Relaxed structures: SrMoO4

In SrMoO4, one Mo atom in 4 was replaced by Mg, Cu or Sb. All runs used one cell of 24 atoms, in which the atoms and the lattice relaxed.

Mg substituting for Mo in SrMoO4 (I41/a), 1 in 4, spin-polarized, relaxed in r2SCAN (VASP):
24
Lattice="-2.7328 -2.7323 -6.037 2.7328 2.7323 -6.037 5.467 -5.4651 0" pbc="T T T"
O 1.264 -0.858 -10.08
O 4.02 -4.735 -10.025
Mo 2.734 -5.465 -9.036
Sr 0 -2.732 -9
O 3.601 -1.438 -8.064
O 1.865 1.438 -8.064
O 3.462 -6.753 -8.048
O 2.006 -4.177 -8.048
O 4.794 -4.223 -7.044
O 0.818 -1.303 -7.013
Mo -0.011 -5.408 -6.04
Sr 2.809 -2.718 -6.035
Sr 8.124 -2.748 -6.035
Mo 0.012 -0.057 -6.04
O 4.183 -6.276 -5.085
O 1.284 -4.654 -5.085
O 4.219 -0.678 -4.999
O 1.247 0.678 -4.999
O 4.18 -3.463 -3.988
O 1.47 -1.875 -4.043
Sr 2.734 -5.465 -3.078
Mg 0 -2.732 -3.055
O 3.406 -3.975 -1.007
O 1.915 -1.429 -0.976

Cu substituting for Mo in SrMoO4 (I41/a), 1 in 4, spin-polarized, relaxed in r2SCAN (VASP):
24
Lattice="-2.7027 -2.7009 -6.0747 2.7027 2.7009 -6.0747 5.4084 -5.4047 0" pbc="T T T"
O 3.996 -4.689 -10.1
O 1.304 -0.741 -10.024
Mo 2.705 -5.404 -9.108
Sr 0.001 -2.702 -9.04
O 3.446 -1.387 -8.214
O 1.961 1.385 -8.214
O 3.416 -6.694 -8.115
O 1.994 -4.114 -8.115
O 4.757 -4.134 -7.096
O 0.76 -1.332 -7.002
Mo 0.008 -5.366 -6.072
Sr 2.754 -2.675 -6.077
Sr 8.061 -2.731 -6.077
Mo -0.006 -0.037 -6.072
O 4.061 -6.149 -5.16
O 1.349 -4.659 -5.16
O 4.155 -0.672 -5.03
O 1.252 0.671 -5.03
O 4.117 -3.418 -4.025
O 1.4 -1.962 -3.949
Sr 2.705 -5.404 -3.107
Cu 0.001 -2.702 -3.057
O 3.356 -3.973 -1.021
O 1.944 -1.37 -0.927

Sb substituting for Mo in SrMoO4 (I41/a), 1 in 4, spin-polarized, relaxed in r2SCAN (VASP):
24
Lattice="-2.7228 -2.7256 -5.9578 2.7228 2.7256 -5.9578 5.4425 -5.448 0" pbc="T T T"
O 1.385 -0.851 -9.963
O 3.993 -4.682 -9.912
Mo 2.72 -5.449 -8.933
Sb 2.722 0.001 -8.924
O 3.486 -6.718 -7.951
O 1.955 -4.18 -7.951
O 3.581 -1.345 -7.914
O 1.863 1.347 -7.914
O 0.799 -1.257 -6.963
O 4.669 -4.188 -6.92
Sr 2.723 -2.721 -5.959
Mo 0.027 -0.002 -5.962
Mo 5.417 0.004 -5.962
Sr 2.721 2.723 -5.959
O 4.201 -6.231 -4.985
O 1.24 -4.666 -4.985
O 4.168 -0.781 -4.972
O 1.276 0.783 -4.972
O 4.17 -3.49 -3.954
O 1.336 -1.873 -4.005
Sr 2.72 -5.449 -2.98
Sr 2.722 0.001 -2.978
O 3.495 -3.984 -0.962
O 1.923 -1.467 -1.005
